Rb2PbSnI6 (P4/mmm)

This crystal was derived from Cs2PbSnI6 (P4/mmm; itself made from CsPbBr3 by substitution) by replacing Cs by Rb.

We optimised the atoms and lattice with plane-wave PBE in our DFT code, keeping the symmetry. We then ran the hybrid HSE06@PBE (GPAW) on the result. For comparison we relaxed it with the machine-learned potential PET-MAD-S 1.6.

Computing times, on virtual CPUs of a shared Intel Xeon (Granite Rapids) server
Method | k-points | One run
PBE (our DFT code) | 4×4×2 | 71 s on 1 CPU
HSE06@PBE (GPAW) | 2×2×1 | not given
PET-MAD-S 1.6 | n/a | under 1 s on 1 CPU
One run is the wall time to compute the 10-atom cell from scratch, at fixed geometry with those k-points, plus any analysis of its bands, orbitals and charges, which differs between methods.

A machine-learned potential finds that this structure, once disturbed, distorts and gains at least 51 meV per atom. Spin-orbit coupling is left out of the properties listed below, though the crystal holds I and Pb. The formation energy's elemental references include the I2 molecule.

The crystal is tetragonal (P4/mmm). Its primitive cell in fractional coordinates:
a, b, c = 6.337, 6.337, 12.67 Å; α, β, γ = 90°, 90°, 90°
Sn 0.5 0.5 0
I 0.5 0 0
I 0 0.5 0
I 0.5 0.5 0.7531
I 0.5 0 0.5
I 0 0.5 0.5
I 0.5 0.5 0.2469
Rb 0 0 0.7554
Rb 0 0 0.2446
Pb 0.5 0.5 0.5

Sn has 6 I at 3.13 to 3.17 Å; Pb has 6 I at 3.17 to 3.21 Å.

At 0 K, PBE finds it unstable, with imaginary vibration at the zone centre (down to 35i cm⁻¹).

Band gap (eV): PBE gives 0.84, HSE06@PBE gives 1.30
Formation energy (eV/atom): PBE gives −1.034, PET-MAD-S 1.6 gives −1.185
Volume per atom (Å³): PBE gives 50.89, PET-MAD-S 1.6 gives 49.19
Highest TO phonon at Γ (cm⁻¹): PBE gives 110, PET-MAD-S 1.6 gives 124

In PBE the gap is direct; the valence edge is mainly I p and Sn s; the conduction edge is mainly Sn p and Pb p.